Computed properties of Ga4Te3Se (P3m1)

The starting structure is that of GaTe (P6_3/mmc), with 1/4 of the Te replaced by Se in one ordered arrangement.

We optimised the atoms and lattice with plane-wave PBE+D3(BJ) in GPAW, keeping the symmetry. We then ran the hybrid HSE06@PBE (GPAW) on the result. For comparison we relaxed it with the machine-learned potential PET-OMAD-S+D3(BJ).

Computing times, on virtual CPUs of a shared server
Method | k-points | One run
PBE+D3(BJ) (GPAW) | 8×8×2 | 43 s on 2 CPUs
r2SCAN+D3(BJ) (VASP) | 8×8×2 | not given
HSE06@PBE (GPAW) | 5×5×1 | 33 s on 2 CPUs
PET-OMAD-S+D3(BJ) | n/a | under 1 s on 1 CPU
One run is the wall time to compute the 8-atom cell from scratch, at fixed geometry with those k-points, plus any analysis of its bands, orbitals and charges, which differs between methods.

The HSE06@PBE k-mesh misses a band edge, which was reached by a step of 0.24 eV along the PBE+D3(BJ) bands. Spin-orbit coupling is left out of the properties listed below, though the crystal holds Te.

The crystal is trigonal (P3m1). Its primitive cell in JSON:
{"lattice_angstrom": [[-2.0033, 3.4699, 0.0], [-2.0033, -3.4699, 0.0], [0.0, 0.0, 16.4576]], "species": ["Ga", "Ga", "Ga", "Ga", "Se", "Te", "Te", "Te"], "fractional": [[0.6667, 0.3333, 0.8313], [0.0, 0.0, 0.3209], [0.0, 0.0, 0.1725], [0.6667, 0.3333, 0.6822], [0.0, 0.0, 0.8966], [0.6667, 0.3333, 0.0929], [0.0, 0.0, 0.6026], [0.6667, 0.3333, 0.401]]}

At 0 K, PET-OMAD-S+D3(BJ) finds no imaginary vibration in a supercell of 32 atoms.

Method | Band gap (eV) | Formation energy (eV/atom) | Volume per atom (Å³) | Bulk modulus (GPa)
PBE+D3(BJ) | 0.25 | −0.359 | 28.60 | n/a
HSE06@PBE | 0.70 | n/a | n/a | n/a
PET-OMAD-S+D3(BJ) | n/a | −0.302 | 26.66 | 36

The PBE+D3(BJ) gap is so narrow that the bands may be crossed or inverted.